Relaxed structures: MoAsP

Biaxial strain was applied to MoAsP in the (001) plane. Positive strain is tensile. Indices refer to the conventional cell of the ordered crystal (Pca21). The atoms and the rest of the lattice relaxed, so that the only stress is the imposed one.

MoAsP (Pca21), relaxed in r2SCAN:
{"group": "Pca2_1", "cell": {"a": 11.462, "b": 6.482, "c": 5.143}, "sites": [["As", "4a", 0.0433, 0.3717, 0.2851], ["As", "4a", 0.183, 0.3735, 0.6227], ["Mo", "4a", 0.1552, 0.1139, 0.9971], ["Mo", "4a", 0.1587, 0.636, 0.0007], ["P", "4a", 0.053, 0.8784, 0.3063], ["P", "4a", 0.1818, 0.8762, 0.6213]]}

MoAsP (Pca21), relaxed in PBEsol:
{"group": "Pca2_1", "cell": {"a": 11.402, "b": 6.402, "c": 5.099}, "sites": [["As", "4a", 0.0407, 0.3716, 0.2828], ["As", "4a", 0.182, 0.3732, 0.6226], ["Mo", "4a", 0.1551, 0.1139, 0.9982], ["Mo", "4a", 0.159, 0.6358, 0.0025], ["P", "4a", 0.0503, 0.8784, 0.3055], ["P", "4a", 0.1811, 0.8762, 0.6216]]}

MoAsP (Pca21), relaxed in HSE06:
{"group": "Pca2_1", "cell": {"a": 11.407, "b": 6.393, "c": 5.11}, "sites": [["As", "4a", 0.0421, 0.3716, 0.285], ["As", "4a", 0.1824, 0.3732, 0.6219], ["Mo", "4a", 0.155, 0.1156, 0.9976], ["Mo", "4a", 0.1586, 0.6337, 0.0012], ["P", "4a", 0.0524, 0.8779, 0.306], ["P", "4a", 0.1822, 0.8758, 0.6215]]}

MoAsP (Pca21), -1% biaxial strain in the (001) plane, relaxed in r2SCAN:
{"group": "Pca2_1", "cell": {"a": 11.348, "b": 6.416, "c": 5.18}, "sites": [["As", "4a", 0.0435, 0.3718, 0.2855], ["As", "4a", 0.1826, 0.3733, 0.6232], ["Mo", "4a", 0.1549, 0.1142, 0.9964], ["Mo", "4a", 0.1586, 0.6355, 0.0002], ["P", "4a", 0.053, 0.8782, 0.3063], ["P", "4a", 0.1815, 0.8762, 0.6216]]}

MoAsP (Pca21), -1% biaxial strain in the (001) plane, relaxed in PBEsol:
{"group": "Pca2_1", "cell": {"a": 11.288, "b": 6.338, "c": 5.14}, "sites": [["As", "4a", 0.041, 0.3718, 0.2832], ["As", "4a", 0.1815, 0.3731, 0.6232], ["Mo", "4a", 0.1549, 0.1143, 0.9974], ["Mo", "4a", 0.1589, 0.6355, 0.0018], ["P", "4a", 0.0505, 0.8783, 0.3054], ["P", "4a", 0.1807, 0.8763, 0.6221]]}

MoAsP (Pca21), -1% biaxial strain in the (001) plane, relaxed in HSE06:
{"group": "Pca2_1", "cell": {"a": 11.293, "b": 6.33, "c": 5.144}, "sites": [["As", "4a", 0.0422, 0.3717, 0.2852], ["As", "4a", 0.1818, 0.373, 0.6227], ["Mo", "4a", 0.1548, 0.1159, 0.997], ["Mo", "4a", 0.1586, 0.6334, 0.0009], ["P", "4a", 0.0522, 0.8778, 0.3058], ["P", "4a", 0.1817, 0.8759, 0.6217]]}

MoAsP (Pca21), +1% biaxial strain in the (001) plane, relaxed in r2SCAN:
{"group": "Pca2_1", "cell": {"a": 11.577, "b": 6.545, "c": 5.11}, "sites": [["As", "4a", 0.0433, 0.3716, 0.2847], ["As", "4a", 0.1834, 0.3736, 0.6223], ["Mo", "4a", 0.1554, 0.1135, 0.9978], ["Mo", "4a", 0.1588, 0.6364, 0.0011], ["P", "4a", 0.0532, 0.8785, 0.3063], ["P", "4a", 0.1821, 0.8761, 0.6211]]}

MoAsP (Pca21), +1% biaxial strain in the (001) plane, relaxed in PBEsol:
{"group": "Pca2_1", "cell": {"a": 11.516, "b": 6.466, "c": 5.06}, "sites": [["As", "4a", 0.0405, 0.3715, 0.2823], ["As", "4a", 0.1825, 0.3734, 0.622], ["Mo", "4a", 0.1553, 0.1135, 0.9991], ["Mo", "4a", 0.159, 0.6365, 0.0031], ["P", "4a", 0.0502, 0.8786, 0.3055], ["P", "4a", 0.1814, 0.8762, 0.6211]]}

MoAsP (Pca21), +1% biaxial strain in the (001) plane, relaxed in HSE06:
{"group": "Pca2_1", "cell": {"a": 11.521, "b": 6.458, "c": 5.076}, "sites": [["As", "4a", 0.042, 0.3714, 0.2845], ["As", "4a", 0.1828, 0.3733, 0.6212], ["Mo", "4a", 0.1552, 0.1154, 0.9983], ["Mo", "4a", 0.1586, 0.6341, 0.0017], ["P", "4a", 0.0526, 0.878, 0.3061], ["P", "4a", 0.1826, 0.8758, 0.6213]]}

MoAsP (Pca21), +2% biaxial strain in the (001) plane, relaxed in r2SCAN:
{"group": "Pca2_1", "cell": {"a": 11.692, "b": 6.61, "c": 5.076}, "sites": [["As", "4a", 0.0434, 0.3711, 0.2842], ["As", "4a", 0.1837, 0.3738, 0.6221], ["Mo", "4a", 0.1558, 0.113, 0.9984], ["Mo", "4a", 0.1588, 0.637, 0.0016], ["P", "4a", 0.0536, 0.8785, 0.306], ["P", "4a", 0.1825, 0.8761, 0.6208]]}

MoAsP (Pca21), +2% biaxial strain in the (001) plane, relaxed in PBEsol:
{"group": "Pca2_1", "cell": {"a": 11.63, "b": 6.53, "c": 5.024}, "sites": [["As", "4a", 0.0404, 0.3714, 0.2819], ["As", "4a", 0.1828, 0.3735, 0.6218], ["Mo", "4a", 0.1555, 0.113, 0.9999], ["Mo", "4a", 0.1591, 0.637, 0.0037], ["P", "4a", 0.0503, 0.8787, 0.3054], ["P", "4a", 0.1818, 0.8763, 0.6206]]}

MoAsP (Pca21), +2% biaxial strain in the (001) plane, relaxed in HSE06:
{"group": "Pca2_1", "cell": {"a": 11.635, "b": 6.522, "c": 5.044}, "sites": [["As", "4a", 0.042, 0.3713, 0.2841], ["As", "4a", 0.1832, 0.3735, 0.6207], ["Mo", "4a", 0.1555, 0.1151, 0.9989], ["Mo", "4a", 0.1587, 0.6344, 0.002], ["P", "4a", 0.0529, 0.8782, 0.3061], ["P", "4a", 0.1829, 0.8757, 0.6213]]}

MoAsP (Pca21), +2% biaxial strain in the (001) plane, other dimensions held, relaxed in r2SCAN:
{"group": "Pca2_1", "cell": {"a": 11.692, "b": 6.61, "c": 5.144}, "sites": [["As", "4a", 0.0442, 0.3711, 0.2849], ["As", "4a", 0.1841, 0.3737, 0.6223], ["Mo", "4a", 0.1556, 0.113, 0.9977], ["Mo", "4a", 0.1587, 0.637, 0.0007], ["P", "4a", 0.0546, 0.8785, 0.3062], ["P", "4a", 0.1827, 0.8761, 0.6214]]}

MoAsP (Pca21), +2% biaxial strain in the (001) plane, other dimensions held, relaxed in PBEsol:
{"group": "Pca2_1", "cell": {"a": 11.63, "b": 6.53, "c": 5.099}, "sites": [["As", "4a", 0.0414, 0.3713, 0.2828], ["As", "4a", 0.1832, 0.3735, 0.6222], ["Mo", "4a", 0.1553, 0.1131, 0.9987], ["Mo", "4a", 0.1589, 0.6369, 0.0024], ["P", "4a", 0.0515, 0.8786, 0.3056], ["P", "4a", 0.1822, 0.8763, 0.6214]]}

MoAsP (Pca21), +2% biaxial strain in the (001) plane, other dimensions held, relaxed in HSE06:
{"group": "Pca2_1", "cell": {"a": 11.635, "b": 6.522, "c": 5.11}, "sites": [["As", "4a", 0.0429, 0.3713, 0.2849], ["As", "4a", 0.1836, 0.3734, 0.6212], ["Mo", "4a", 0.1553, 0.1152, 0.9981], ["Mo", "4a", 0.1586, 0.6343, 0.0011], ["P", "4a", 0.0539, 0.878, 0.3062], ["P", "4a", 0.1833, 0.8758, 0.6216]]}
